Relaxed structures: Cu2SiS3

The amount of Sb in Cu2SiS3 was varied, by putting it in place of one Si atom in cells of 36 and 24 atoms. In each cell the atoms and the lattice relaxed.

Sb substituting for Si in Cu2SiS3 (Cc), 16.7% Sb, relaxed in r2SCAN:
36
Lattice="-1.0749 -5.5862 -6.1508 -1.0977 5.5129 -6.0786 8.4188 -0.0559 -6.2559" pbc="T T T"
Cu 5.22 -1.046 -15.419
S 4.156 0.83 -14.711
Cu 4.213 -2.829 -12.454
Cu 4.159 0.789 -12.404
Cu 7.281 -4.629 -12.318
Sb 0.868 -0.922 -12.319
S 3.228 2.758 -11.73
S 6.33 -2.693 -11.591
S 6.267 4.54 -11.557
S 3.18 -1.044 -11.522
S 6.316 0.743 -11.399
S -0.187 1.065 -11.033
Cu 3.273 2.553 -9.455
Si 3.249 -4.739 -9.338
Cu 6.365 -2.787 -9.298
Cu 3.076 -1.058 -9.251
Si 6.428 0.84 -9.137
Cu -0.009 -2.797 -9.035
Si 0.011 1.006 -8.904
S 2.245 4.515 -8.928
S 5.368 2.574 -8.578
S 2.204 -3.051 -8.513
S 5.294 -0.913 -8.391
S 2.077 0.874 -8.438
S -1.061 -0.851 -8.214
S -1.025 2.712 -8.222
Cu 2.1 -2.832 -6.206
Cu 2.079 0.932 -6.151
Si 5.363 -0.987 -6.139
Si -1.004 -0.951 -5.967
Cu -1.062 2.694 -5.953
S 4.307 0.861 -5.45
S 1.017 -0.966 -5.425
S 1.038 2.653 -5.132
Cu 1.057 -0.961 -3.129
S 0.013 0.865 -2.218

Sb substituting for Si in Cu2SiS3 (Cc), 16.7% Sb, relaxed in PBEsol:
36
Lattice="-1.0566 -5.5454 -6.104 -1.0786 5.4569 -6.0181 8.3736 -0.0629 -6.2187" pbc="T T T"
Cu 5.214 -1.045 -15.299
S 4.174 0.812 -14.575
Cu 4.213 -2.847 -12.353
Cu 4.171 0.757 -12.298
Cu 7.249 -4.611 -12.249
Sb 0.901 -0.909 -12.237
S 3.214 2.682 -11.618
S 6.299 -2.71 -11.492
S 6.269 4.48 -11.454
S 3.213 -1.066 -11.424
S 6.284 0.739 -11.335
S -0.185 1.068 -10.966
Cu 3.273 2.518 -9.37
Si 3.238 -4.698 -9.257
Cu 6.333 -2.758 -9.227
Cu 3.085 -1.059 -9.177
Si 6.4 0.826 -9.072
Cu 0.003 -2.761 -8.976
Si 0.024 0.989 -8.834
S 2.229 4.443 -8.847
S 5.34 2.567 -8.498
S 2.187 -3.007 -8.428
S 2.101 0.85 -8.375
S 5.258 -0.932 -8.34
S -1.048 -0.876 -8.173
S -1.017 2.7 -8.144
Cu 2.096 -2.825 -6.149
Si 5.334 -0.997 -6.087
Cu 2.077 0.911 -6.114
Si -0.989 -0.956 -5.923
Cu -1.042 2.659 -5.9
S 1.042 -0.966 -5.378
S 4.266 0.852 -5.413
S 1.043 2.614 -5.101
Cu 1.047 -0.952 -3.105
S 0.045 0.865 -2.198

Sb substituting for Si in Cu2SiS3 (Cc), 16.7% Sb, relaxed in HSE06:
36
Lattice="-1.1376 -5.6376 -6.1799 -1.1657 5.5702 -6.1126 8.4343 -0.0581 -6.201" pbc="T T T"
Cu 5.097 -1.073 -15.423
S 4.016 0.828 -14.734
Cu 4.175 -2.885 -12.461
Cu 4.08 0.84 -12.395
Cu 7.213 -4.659 -12.322
Sb 0.898 -0.901 -12.301
S 3.141 2.838 -11.738
S 6.305 -2.69 -11.579
S 6.187 4.594 -11.567
S 3.161 -1.059 -11.516
S 6.296 0.739 -11.359
S -0.29 1.012 -11.085
Cu 3.192 2.618 -9.449
Si 3.193 -4.786 -9.321
Cu 6.329 -2.832 -9.266
Cu 3.005 -1.086 -9.223
Cu -0.109 -2.81 -9.108
Si 6.402 0.841 -9.113
Si -0.072 0.992 -8.939
S 2.152 4.583 -8.847
S 5.328 2.56 -8.573
S 2.128 -3.119 -8.539
S 1.983 0.882 -8.477
S 5.276 -0.898 -8.34
S -1.112 2.696 -8.297
S -1.146 -0.828 -8.223
Cu 2.062 -2.868 -6.207
Cu 2.02 0.957 -6.169
Si 5.363 -0.985 -6.104
Si -1.05 -0.947 -5.989
Cu -1.122 2.738 -6.006
S 0.965 -0.968 -5.452
S 4.292 0.832 -5.388
S 1.017 2.765 -5.207
Cu 1.026 -0.986 -3.14
S -0.034 0.884 -2.272

Sb substituting for Si in Cu2SiS3 (Cc), 25% Sb, relaxed in r2SCAN:
24
Lattice="-6.3679 0.0185 0.1802 -3.2 5.535 0.1935 -2.022 -0.2167 -12.3542" pbc="T T T"
Cu -5.299 2.52 -12.135
S -6.317 4.407 -11.354
S -9.557 2.583 -11.202
S -6.534 0.95 -10.945
Cu -6.456 4.532 -9.101
Cu -9.523 2.732 -8.947
Si -6.326 0.986 -8.83
S -4.253 0.859 -8.369
S -7.376 2.69 -8.139
S -4.205 4.653 -8.13
Cu -4.09 0.833 -6.099
Cu -7.29 2.737 -5.884
Si -4.06 4.519 -5.901
S -5.073 2.754 -5.354
S -1.905 0.792 -5.294
S -8.417 4.554 -5.102
Cu -4.987 2.455 -3.081
Si -1.858 0.696 -3.026
Cu -8.36 4.41 -2.802
S -6.051 4.376 -2.486
S -2.897 2.388 -2.212
S -6.213 0.742 -2.126
Cu -6.518 1.004 0.201
Sb -6.596 4.833 0.16

Sb substituting for Si in Cu2SiS3 (Cc), 25% Sb, relaxed in PBEsol:
24
Lattice="-6.3188 0.0138 0.1895 -3.1714 5.4854 0.2056 -1.9846 -0.2354 -12.2161" pbc="T T T"
Cu -8.447 0.756 -11.997
Cu -5.216 2.464 -12.03
S -6.208 4.332 -11.216
S -9.456 2.53 -11.055
S -6.472 0.961 -10.847
Cu -6.346 4.474 -8.979
Cu -9.444 2.723 -8.818
Si -6.262 0.973 -8.727
S -4.177 0.835 -8.283
S -4.168 4.58 -8.057
S -7.319 2.679 -8.028
Cu -4.055 0.791 -6.034
Cu -7.235 2.685 -5.794
Si -4.027 4.453 -5.819
S -5.041 2.677 -5.276
S -1.906 0.782 -5.238
S -8.329 4.488 -5.002
Si -1.845 0.688 -2.974
Cu -4.941 2.411 -3.033
Cu -8.294 4.37 -2.725
S -6.01 4.305 -2.443
S -6.141 0.733 -2.066
S -2.884 2.392 -2.145
Sb -6.53 4.805 0.154

Sb substituting for Si in Cu2SiS3 (Cc), 25% Sb, relaxed in HSE06:
24
Lattice="-6.4141 0.0172 0.1113 -3.2213 5.5944 0.1431 -2.1719 -0.1833 -12.4123" pbc="T T T"
Cu -5.424 2.511 -12.294
S -6.433 4.451 -11.468
S -9.715 2.668 -11.36
S -6.663 0.928 -11.068
Cu -6.619 4.589 -9.194
Cu -9.682 2.796 -9.075
Si -6.437 0.995 -8.935
S -4.38 0.896 -8.464
S -7.494 2.686 -8.273
S -4.293 4.756 -8.183
Cu -4.215 0.905 -6.154
Cu -7.428 2.793 -5.99
Si -4.15 4.614 -5.964
S -5.185 2.869 -5.444
S -1.987 0.8 -5.3
S -8.564 4.639 -5.24
Cu -5.105 2.528 -3.166
Si -1.931 0.726 -3.052
Cu -8.495 4.464 -2.922
S -6.173 4.473 -2.499
S -2.983 2.404 -2.282
S -6.349 0.767 -2.229
Cu -6.585 1.013 0.107
Sb -6.516 4.838 0.144
